Relaxed structures: Cs3OsO4

In Cs3OsO4, every Os atom was replaced by Fe or Ru. Each began in the structure of Cs3OsO4, and the atoms and the lattice relaxed within its symmetry.

Cs3OsO4 (I4/mmm), spin-polarized, relaxed in PBEsol (VASP):
{"group": "I4/mmm", "cell": {"a": 6.784, "c": 7.779}, "sites": [["Cs", "2a", 0, 0, 0], ["Cs", "4d", 0, 0.5, 0.25], ["O", "8h", 0.1925, 0.1925, 0.5], ["Os", "2b", 0, 0, 0.5]]}

Cs3FeO4 (I4/mmm), spin-polarized, relaxed in r2SCAN (VASP):
{"group": "I4/mmm", "cell": {"a": 6.756, "c": 8.013}, "sites": [["Cs", "2a", 0, 0, 0], ["Cs", "4d", 0, 0.5, 0.25], ["Fe", "2b", 0, 0, 0.5], ["O", "8h", 0.1871, 0.1871, 0.5]]}

Cs3FeO4 (I4/mmm), spin-polarized, relaxed in PBEsol (VASP):
{"group": "I4/mmm", "cell": {"a": 6.672, "c": 7.928}, "sites": [["Cs", "2a", 0, 0, 0], ["Cs", "4d", 0, 0.5, 0.25], ["Fe", "2b", 0, 0, 0.5], ["O", "8h", 0.1891, 0.1891, 0.5]]}

Cs3RuO4 (I4/mmm), spin-polarized, unstable to distortion according to a learned potential, relaxed in PBEsol (VASP):
{"group": "I4/mmm", "cell": {"a": 6.764, "c": 7.698}, "sites": [["Cs", "2a", 0, 0, 0], ["Cs", "4d", 0, 0.5, 0.25], ["O", "8h", 0.1917, 0.1917, 0.5], ["Ru", "2b", 0, 0, 0.5]]}
